Relaxed structures: Hf3S4Se2

In a sheet of Hf3S4Se2, one S atom in 12 (site 1 of 2) was replaced by P or As. All runs used one cell of 27 atoms, in which the atoms and the in-plane lattice relaxed.

A sheet of Hf3S4Se2, relaxed in PBE (GPAW):
27
Lattice="-9.5835 -5.5404 0 9.5835 -5.5404 0 0 0 16.2473" pbc="T T F"
Se -2.122 -9.234 6.474
Se -2.122 -5.54 6.474
Se -2.122 -1.847 6.474
S -5.361 -7.387 6.711
S 1.09 -7.387 6.719
S -8.494 -5.54 6.719
S 4.223 -5.54 6.711
S -5.361 -3.694 6.711
S 1.09 -3.694 6.719
Hf 0 -9.234 8.124
Hf -3.207 -7.387 8.112
Hf 3.207 -7.387 8.135
Hf -6.376 -5.54 8.135
Hf 0 -5.54 8.124
Hf 6.376 -5.54 8.112
Hf -3.207 -3.694 8.112
Hf 3.207 -3.694 8.135
Hf 0 -1.847 8.124
S -1.09 -7.387 9.529
S 5.361 -7.387 9.536
S -4.223 -5.54 9.536
S 8.494 -5.54 9.529
S -1.09 -3.694 9.529
S 5.361 -3.694 9.536
Se 2.122 -9.234 9.773
Se 2.122 -5.54 9.773
Se 2.122 -1.847 9.773

P substituting for S (site 1 of 2) in a sheet of Hf3S4Se2, 1 in 12, relaxed in PBE (GPAW):
27
Lattice="-9.5445 -5.513 0 9.5445 -5.513 0 0 0 16.2473" pbc="T T F"
Se -2.107 -9.188 6.465
Se -2.123 -5.515 6.473
Se -2.123 -1.835 6.473
S 1.078 -7.352 6.695
S -5.329 -7.332 6.68
S -8.466 -5.512 6.695
S 4.215 -5.532 6.68
S -5.322 -3.675 6.686
S 1.083 -3.675 6.696
Hf -0.011 -9.188 8.125
Hf 3.196 -7.351 8.108
Hf -6.349 -5.513 8.108
Hf 0.003 -5.512 8.108
Hf -3.194 -3.675 8.133
Hf 3.241 -3.675 8.12
Hf 0.003 -1.839 8.108
Hf -3.217 -7.387 8.161
Hf 6.328 -5.477 8.161
S -1.067 -7.349 9.544
S 8.478 -5.514 9.544
S -1.075 -3.675 9.535
S 5.315 -7.36 9.554
S -4.229 -5.504 9.554
P 5.316 -3.675 9.631
Se 2.118 -9.188 9.766
Se 2.12 -5.519 9.768
Se 2.12 -1.832 9.768

As substituting for S (site 1 of 2) in a sheet of Hf3S4Se2, 1 in 12, relaxed in PBE (GPAW):
27
Lattice="-9.5531 -5.5193 0 9.5531 -5.5193 0 0 0 16.2473" pbc="T T F"
Se -2.112 -9.199 6.462
Se -2.12 -5.517 6.472
Se -2.12 -1.842 6.472
S 1.079 -7.358 6.694
S -5.332 -7.343 6.679
S -8.474 -5.521 6.694
S 4.221 -5.535 6.679
S -5.327 -3.68 6.684
S 1.077 -3.68 6.694
Hf -0.009 -9.199 8.117
Hf -3.209 -7.375 8.133
Hf 3.196 -7.363 8.106
Hf -6.357 -5.516 8.106
Hf 0.004 -5.521 8.114
Hf 6.344 -5.503 8.133
Hf -3.201 -3.68 8.133
Hf 3.219 -3.68 8.089
Hf 0.004 -1.838 8.114
S -1.07 -7.362 9.539
S 5.321 -7.366 9.546
S -4.232 -5.513 9.546
S 8.483 -5.517 9.539
S -1.077 -3.68 9.531
Se 2.118 -9.199 9.759
Se 2.128 -5.523 9.762
As 5.321 -3.68 9.781
Se 2.128 -1.836 9.762
